Tetragonal GeTa4C4Sn from first principles

GeTa4C4Sn was modelled from GeSi4C4Sn (I-4; itself made from SiC by substitution) by replacing Si by Ta.

Method
We optimised the atoms and lattice with plane-wave r2SCAN in VASP, keeping the symmetry. We then ran LDA (GPAW) on the result. For comparison we relaxed it with PBEsol (VASP) and the machine-learned potential PET-OMat-S.

Computing times, on virtual CPUs of a shared AMD EPYC server
Method | k-points | One run
r2SCAN (VASP) | 7×7×7 | not given
PBEsol (VASP) | 7×7×7 | not given
LDA (GPAW) | 7×7×7 | 5.1 min on 2 CPUs
HSE06 (VASP) | 4×4×4 | not given
PET-OMat-S | n/a | under 1 s on 1 CPU
One run is the wall time to compute the 10-atom cell from scratch, at fixed geometry with those k-points, plus any analysis of its bands, orbitals and charges, which differs between methods.

The formation energy's elemental references include diamond-cubic C. The density of states is a broadened average over interpolated bands, and can be 20% or more from the value at the Fermi level itself.

Structure
data_GeTa4C4Sn
_symmetry_space_group_name_H-M 'I-4'
_symmetry_Int_Tables_number 82
_cell_length_a 7.941
_cell_length_b 7.941
_cell_length_c 5.114
_cell_angle_alpha 90
_cell_angle_beta 90
_cell_angle_gamma 90
loop_
_atom_site_label
_atom_site_fract_x
_atom_site_fract_y
_atom_site_fract_z
C1 0.3013 0.4023 0.2343
Ta1 0.1197 0.2732 0.4541
Ge1 0.5 0 0.25
Sn1 0 0 0

Properties
Method | Formation energy (eV/atom) | Volume per atom (Å³) | Bulk modulus (GPa) | Density of states at E_F (states/eV per atom)
r2SCAN | 0.312 | 16.12 | n/a | 0.51
PBEsol | 0.445 | 15.88 | n/a | 0.56
PET-OMat-S | 0.375 | 16.45 | 126 | n/a
LDA | n/a | n/a | n/a | 0.58

It has no band gap in r2SCAN, and the states at the Fermi level are mainly Ta d.

Stability
At 0 K, PET-OMat-S finds no imaginary vibration in a supercell of 80 atoms. In r2SCAN it is unstable against its elements.